Crystal record: Ge2BiSb3Se8 (R3m)

Ge2BiSb3Se8 was derived from Ge2BiSb3Te8 (R3m; itself made from GeSb2Te4 by substitution) by replacing Te by Se.

Structure relaxed by rev-vdW-DF2 in the program VASP.

Computing times, on virtual CPUs of a shared server
Method | k-points | One run
rev-vdW-DF2 (VASP) | 7×7×7 | 4.7 min on 16 CPUs
TPSS (VASP) | 7×7×7 | 17 min on 12 CPUs
One run is the wall time to compute the 14-atom cell from scratch, at fixed geometry with those k-points, plus any analysis of its bands, orbitals and charges, which differs between methods.

Method | Formation energy (eV/atom) | Volume per atom (Å³)
rev-vdW-DF2 | −0.270 | 26.26

The crystal is trigonal (R3m). Its primitive cell in fractional coordinates:
a, b, c = 4.043, 4.043, 26.079 Å; α, β, γ = 94.45°, 90°, 120°
Ge 0.7169 0.4337 0.1506
Ge 0.2157 0.4313 0.647
Sb 0.7859 0.5719 0.3578
Sb 0.5011 0.0022 0.5033
Sb 0.2847 0.5695 0.8542
Se 0.5655 0.131 0.6965
Se 0.9315 0.8629 0.7944
Se 0.643 0.2859 0.9289
Se 0.855 0.7101 0.5651
Se 0.0667 0.1334 0.2001
Se 0.4326 0.8652 0.2978
Se 0.1441 0.2883 0.4324
Se 0.3562 0.7123 0.0684
Bi 0.0011 0.0023 0.0034

Ge has 6 Se at 2.66 to 3.16 Å; Bi has 6 Se at 2.88 to 3.03 Å; Sb has 6 Se at 2.80 to 3.03 Å.